Relaxed structures: MgZnTe2

Biaxial strain was applied to MgZnTe2 in the (001) plane. Positive strain is tensile. The atoms and the rest of the lattice relaxed, so that the only stress is the imposed one.

MgZnTe2 (P-4m2), relaxed in r2SCAN (our DFT code):
{"group": "P-4m2", "cell": {"a": 4.431, "c": 12.672}, "sites": [["Mg", "2g", 0, 0.5, 0.1324], ["Te", "1b", 0.5, 0.5, 0], ["Te", "1c", 0.5, 0.5, 0.5], ["Te", "2e", 0, 0, 0.2651], ["Zn", "2g", 0, 0.5, 0.6173]]}

MgZnTe2 (P-4m2), relaxed in r2SCAN+D4 (our DFT code):
{"group": "P-4m2", "cell": {"a": 4.413, "c": 12.627}, "sites": [["Mg", "2g", 0, 0.5, 0.1324], ["Te", "1b", 0.5, 0.5, 0], ["Te", "1c", 0.5, 0.5, 0.5], ["Te", "2e", 0, 0, 0.2652], ["Zn", "2g", 0, 0.5, 0.6172]]}

MgZnTe2 (P-4m2), relaxed in LDA (CP2K):
{"group": "P-4m2", "cell": {"a": 4.379, "c": 12.545}, "sites": [["Mg", "2g", 0, 0.5, 0.1334], ["Te", "1b", 0.5, 0.5, 0], ["Te", "1c", 0.5, 0.5, 0.5], ["Te", "2e", 0, 0, 0.2675], ["Zn", "2g", 0, 0.5, 0.6162]]}

MgZnTe2 (P-4m2), -0.75% biaxial strain in the (001) plane, relaxed in r2SCAN (our DFT code):
{"group": "P-4m2", "cell": {"a": 4.398, "c": 12.781}, "sites": [["Mg", "2g", 0, 0.5, 0.1324], ["Te", "1b", 0.5, 0.5, 0], ["Te", "1c", 0.5, 0.5, 0.5], ["Te", "2e", 0, 0, 0.2651], ["Zn", "2g", 0, 0.5, 0.6173]]}

MgZnTe2 (P-4m2), -0.75% biaxial strain in the (001) plane, relaxed in PBEsol (our DFT code):
{"group": "P-4m2", "cell": {"a": 4.366, "c": 12.735}, "sites": [["Mg", "2g", 0, 0.5, 0.1331], ["Te", "1b", 0.5, 0.5, 0], ["Te", "1c", 0.5, 0.5, 0.5], ["Te", "2e", 0, 0, 0.2667], ["Zn", "2g", 0, 0.5, 0.6166]]}

MgZnTe2 (P-4m2), -0.75% biaxial strain in the (001) plane, relaxed in r2SCAN+D4 (our DFT code):
{"group": "P-4m2", "cell": {"a": 4.379, "c": 12.738}, "sites": [["Mg", "2g", 0, 0.5, 0.1324], ["Te", "1b", 0.5, 0.5, 0], ["Te", "1c", 0.5, 0.5, 0.5], ["Te", "2e", 0, 0, 0.2652], ["Zn", "2g", 0, 0.5, 0.6172]]}

MgZnTe2 (P-4m2), -0.75% biaxial strain in the (001) plane, relaxed in LDA (CP2K):
{"group": "P-4m2", "cell": {"a": 4.346, "c": 12.653}, "sites": [["Mg", "2g", 0, 0.5, 0.1335], ["Te", "1b", 0.5, 0.5, 0], ["Te", "1c", 0.5, 0.5, 0.5], ["Te", "2e", 0, 0, 0.2675], ["Zn", "2g", 0, 0.5, 0.6162]]}

MgZnTe2 (P-4m2), -1.5% biaxial strain in the (001) plane, relaxed in r2SCAN (our DFT code):
{"group": "P-4m2", "cell": {"a": 4.365, "c": 12.888}, "sites": [["Mg", "2g", 0, 0.5, 0.1324], ["Te", "1b", 0.5, 0.5, 0], ["Te", "1c", 0.5, 0.5, 0.5], ["Te", "2e", 0, 0, 0.2651], ["Zn", "2g", 0, 0.5, 0.6173]]}

MgZnTe2 (P-4m2), -1.5% biaxial strain in the (001) plane, relaxed in PBEsol (our DFT code):
{"group": "P-4m2", "cell": {"a": 4.333, "c": 12.845}, "sites": [["Mg", "2g", 0, 0.5, 0.1331], ["Te", "1b", 0.5, 0.5, 0], ["Te", "1c", 0.5, 0.5, 0.5], ["Te", "2e", 0, 0, 0.2667], ["Zn", "2g", 0, 0.5, 0.6166]]}

MgZnTe2 (P-4m2), -1.5% biaxial strain in the (001) plane, relaxed in r2SCAN+D4 (our DFT code):
{"group": "P-4m2", "cell": {"a": 4.346, "c": 12.847}, "sites": [["Mg", "2g", 0, 0.5, 0.1324], ["Te", "1b", 0.5, 0.5, 0], ["Te", "1c", 0.5, 0.5, 0.5], ["Te", "2e", 0, 0, 0.2651], ["Zn", "2g", 0, 0.5, 0.6173]]}

MgZnTe2 (P-4m2), -1.5% biaxial strain in the (001) plane, relaxed in LDA (CP2K):
{"group": "P-4m2", "cell": {"a": 4.313, "c": 12.76}, "sites": [["Mg", "2g", 0, 0.5, 0.1335], ["Te", "1b", 0.5, 0.5, 0], ["Te", "1c", 0.5, 0.5, 0.5], ["Te", "2e", 0, 0, 0.2674], ["Zn", "2g", 0, 0.5, 0.6162]]}

MgZnTe2 (P-4m2), -2.25% biaxial strain in the (001) plane, relaxed in r2SCAN (our DFT code):
{"group": "P-4m2", "cell": {"a": 4.332, "c": 12.994}, "sites": [["Mg", "2g", 0, 0.5, 0.1324], ["Te", "1b", 0.5, 0.5, 0], ["Te", "1c", 0.5, 0.5, 0.5], ["Te", "2e", 0, 0, 0.2651], ["Zn", "2g", 0, 0.5, 0.6173]]}

MgZnTe2 (P-4m2), -2.25% biaxial strain in the (001) plane, relaxed in PBEsol (our DFT code):
{"group": "P-4m2", "cell": {"a": 4.3, "c": 12.954}, "sites": [["Mg", "2g", 0, 0.5, 0.1331], ["Te", "1b", 0.5, 0.5, 0], ["Te", "1c", 0.5, 0.5, 0.5], ["Te", "2e", 0, 0, 0.2667], ["Zn", "2g", 0, 0.5, 0.6166]]}

MgZnTe2 (P-4m2), -2.25% biaxial strain in the (001) plane, relaxed in r2SCAN+D4 (our DFT code):
{"group": "P-4m2", "cell": {"a": 4.313, "c": 12.953}, "sites": [["Mg", "2g", 0, 0.5, 0.1324], ["Te", "1b", 0.5, 0.5, 0], ["Te", "1c", 0.5, 0.5, 0.5], ["Te", "2e", 0, 0, 0.2651], ["Zn", "2g", 0, 0.5, 0.6173]]}

MgZnTe2 (P-4m2), -2.25% biaxial strain in the (001) plane, relaxed in LDA (CP2K):
{"group": "P-4m2", "cell": {"a": 4.28, "c": 12.866}, "sites": [["Mg", "2g", 0, 0.5, 0.1334], ["Te", "1b", 0.5, 0.5, 0], ["Te", "1c", 0.5, 0.5, 0.5], ["Te", "2e", 0, 0, 0.2674], ["Zn", "2g", 0, 0.5, 0.6162]]}

MgZnTe2 (P-4m2), -2.25% biaxial strain in the (001) plane, other dimensions held, relaxed in r2SCAN (our DFT code):
{"group": "P-4m2", "cell": {"a": 4.332, "c": 12.672}, "sites": [["Mg", "2g", 0, 0.5, 0.1323], ["Te", "1b", 0.5, 0.5, 0], ["Te", "1c", 0.5, 0.5, 0.5], ["Te", "2e", 0, 0, 0.2649], ["Zn", "2g", 0, 0.5, 0.6174]]}

MgZnTe2 (P-4m2), -2.25% biaxial strain in the (001) plane, other dimensions held, relaxed in PBEsol (our DFT code):
{"group": "P-4m2", "cell": {"a": 4.3, "c": 12.624}, "sites": [["Mg", "2g", 0, 0.5, 0.1329], ["Te", "1b", 0.5, 0.5, 0], ["Te", "1c", 0.5, 0.5, 0.5], ["Te", "2e", 0, 0, 0.2664], ["Zn", "2g", 0, 0.5, 0.6168]]}

MgZnTe2 (P-4m2), -2.25% biaxial strain in the (001) plane, other dimensions held, relaxed in r2SCAN+D4 (our DFT code):
{"group": "P-4m2", "cell": {"a": 4.313, "c": 12.627}, "sites": [["Mg", "2g", 0, 0.5, 0.1323], ["Te", "1b", 0.5, 0.5, 0], ["Te", "1c", 0.5, 0.5, 0.5], ["Te", "2e", 0, 0, 0.2649], ["Zn", "2g", 0, 0.5, 0.6174]]}

MgZnTe2 (P-4m2), -2.25% biaxial strain in the (001) plane, other dimensions held, relaxed in LDA (CP2K):
{"group": "P-4m2", "cell": {"a": 4.28, "c": 12.545}, "sites": [["Mg", "2g", 0, 0.5, 0.1333], ["Te", "1b", 0.5, 0.5, 0], ["Te", "1c", 0.5, 0.5, 0.5], ["Te", "2e", 0, 0, 0.2671], ["Zn", "2g", 0, 0.5, 0.6164]]}
